Relaxed structures: ZnSn2

In ZnSn2, every Sn atom was replaced by Ga, Ge or Cd. Each began in the structure of ZnSn2, and the atoms and the lattice relaxed within its symmetry.

ZnSn2 (Fm-3m), relaxed in optB88-vdW (VASP):
{"group": "Fm-3m", "cell": {"a": 6.771}, "sites": [["Sn", "8c", 0.25, 0.25, 0.25], ["Zn", "4a", 0, 0, 0]]}

ZnSn2 (Fm-3m), relaxed in mBEEF (VASP):
{"group": "Fm-3m", "cell": {"a": 6.671}, "sites": [["Sn", "8c", 0.25, 0.25, 0.25], ["Zn", "4a", 0, 0, 0]]}

ZnSn2 (Fm-3m), relaxed in r2SCAN+rVV10 (our DFT code):
{"group": "Fm-3m", "cell": {"a": 6.65}, "sites": [["Sn", "8c", 0.25, 0.25, 0.25], ["Zn", "4a", 0, 0, 0]]}

ZnSn2 (Fm-3m), relaxed in AM05 (SIESTA):
{"group": "Fm-3m", "cell": {"a": 6.678}, "sites": [["Sn", "8c", 0.25, 0.25, 0.25], ["Zn", "4a", 0, 0, 0]]}

ZnGa2 (Fm-3m), relaxed in r2SCAN (our DFT code):
{"group": "Fm-3m", "cell": {"a": 5.993}, "sites": [["Ga", "8c", 0.25, 0.25, 0.25], ["Zn", "4a", 0, 0, 0]]}

ZnGa2 (Fm-3m), relaxed in optB88-vdW (VASP):
{"group": "Fm-3m", "cell": {"a": 6.12}, "sites": [["Ga", "8c", 0.25, 0.25, 0.25], ["Zn", "4a", 0, 0, 0]]}

ZnGa2 (Fm-3m), relaxed in mBEEF (VASP):
{"group": "Fm-3m", "cell": {"a": 5.993}, "sites": [["Ga", "8c", 0.25, 0.25, 0.25], ["Zn", "4a", 0, 0, 0]]}

ZnGa2 (Fm-3m), relaxed in r2SCAN+rVV10 (our DFT code):
{"group": "Fm-3m", "cell": {"a": 5.962}, "sites": [["Ga", "8c", 0.25, 0.25, 0.25], ["Zn", "4a", 0, 0, 0]]}

ZnGa2 (Fm-3m), relaxed in HSE06 (our DFT code):
{"group": "Fm-3m", "cell": {"a": 6.073}, "sites": [["Ga", "8c", 0.25, 0.25, 0.25], ["Zn", "4a", 0, 0, 0]]}

ZnGe2 (Fm-3m), unstable to distortion according to a learned potential, relaxed in PBEsol (our DFT code):
{"group": "Fm-3m", "cell": {"a": 6.093}, "sites": [["Ge", "8c", 0.25, 0.25, 0.25], ["Zn", "4a", 0, 0, 0]]}

ZnGe2 (Fm-3m), unstable to distortion according to a learned potential, relaxed in optB88-vdW (VASP):
{"group": "Fm-3m", "cell": {"a": 6.216}, "sites": [["Ge", "8c", 0.25, 0.25, 0.25], ["Zn", "4a", 0, 0, 0]]}

ZnGe2 (Fm-3m), unstable to distortion according to a learned potential, relaxed in mBEEF (VASP):
{"group": "Fm-3m", "cell": {"a": 6.109}, "sites": [["Ge", "8c", 0.25, 0.25, 0.25], ["Zn", "4a", 0, 0, 0]]}

ZnGe2 (Fm-3m), unstable to distortion according to a learned potential, relaxed in r2SCAN+rVV10 (our DFT code):
{"group": "Fm-3m", "cell": {"a": 6.098}, "sites": [["Ge", "8c", 0.25, 0.25, 0.25], ["Zn", "4a", 0, 0, 0]]}

ZnGe2 (Fm-3m), unstable to distortion according to a learned potential, relaxed in HSE06 (our DFT code):
{"group": "Fm-3m", "cell": {"a": 6.163}, "sites": [["Ge", "8c", 0.25, 0.25, 0.25], ["Zn", "4a", 0, 0, 0]]}

ZnCd2 (Fm-3m), relaxed in PBEsol (our DFT code):
{"group": "Fm-3m", "cell": {"a": 6.301}, "sites": [["Cd", "8c", 0.25, 0.25, 0.25], ["Zn", "4a", 0, 0, 0]]}

ZnCd2 (Fm-3m), relaxed in optB88-vdW (VASP):
{"group": "Fm-3m", "cell": {"a": 6.463}, "sites": [["Cd", "8c", 0.25, 0.25, 0.25], ["Zn", "4a", 0, 0, 0]]}

ZnCd2 (Fm-3m), relaxed in mBEEF (VASP):
{"group": "Fm-3m", "cell": {"a": 6.412}, "sites": [["Cd", "8c", 0.25, 0.25, 0.25], ["Zn", "4a", 0, 0, 0]]}

ZnCd2 (Fm-3m), relaxed in r2SCAN+rVV10 (our DFT code):
{"group": "Fm-3m", "cell": {"a": 6.314}, "sites": [["Cd", "8c", 0.25, 0.25, 0.25], ["Zn", "4a", 0, 0, 0]]}

ZnCd2 (Fm-3m), relaxed in HSE06 (our DFT code):
{"group": "Fm-3m", "cell": {"a": 6.433}, "sites": [["Cd", "8c", 0.25, 0.25, 0.25], ["Zn", "4a", 0, 0, 0]]}

ZnCd2 (Fm-3m), relaxed in AM05 (SIESTA):
{"group": "Fm-3m", "cell": {"a": 6.343}, "sites": [["Cd", "8c", 0.25, 0.25, 0.25], ["Zn", "4a", 0, 0, 0]]}

ZnCd2 (Fm-3m), held on the lattice of ZnSn2, relaxed in r2SCAN (our DFT code):
{"group": "Fm-3m", "cell": {"a": 6.687}, "sites": [["Cd", "8c", 0.25, 0.25, 0.25], ["Zn", "4a", 0, 0, 0]]}

ZnCd2 (Fm-3m), held on the lattice of ZnSn2, relaxed in PBEsol (our DFT code):
{"group": "Fm-3m", "cell": {"a": 6.641}, "sites": [["Cd", "8c", 0.25, 0.25, 0.25], ["Zn", "4a", 0, 0, 0]]}

ZnCd2 (Fm-3m), held on the lattice of ZnSn2, relaxed in optB88-vdW (VASP):
{"group": "Fm-3m", "cell": {"a": 6.771}, "sites": [["Cd", "8c", 0.25, 0.25, 0.25], ["Zn", "4a", 0, 0, 0]]}

ZnCd2 (Fm-3m), held on the lattice of ZnSn2, relaxed in mBEEF (VASP):
{"group": "Fm-3m", "cell": {"a": 6.671}, "sites": [["Cd", "8c", 0.25, 0.25, 0.25], ["Zn", "4a", 0, 0, 0]]}

ZnCd2 (Fm-3m), held on the lattice of ZnSn2, relaxed in r2SCAN+rVV10 (our DFT code):
{"group": "Fm-3m", "cell": {"a": 6.65}, "sites": [["Cd", "8c", 0.25, 0.25, 0.25], ["Zn", "4a", 0, 0, 0]]}

ZnCd2 (Fm-3m), held on the lattice of ZnSn2, relaxed in HSE06 (our DFT code):
{"group": "Fm-3m", "cell": {"a": 6.719}, "sites": [["Cd", "8c", 0.25, 0.25, 0.25], ["Zn", "4a", 0, 0, 0]]}
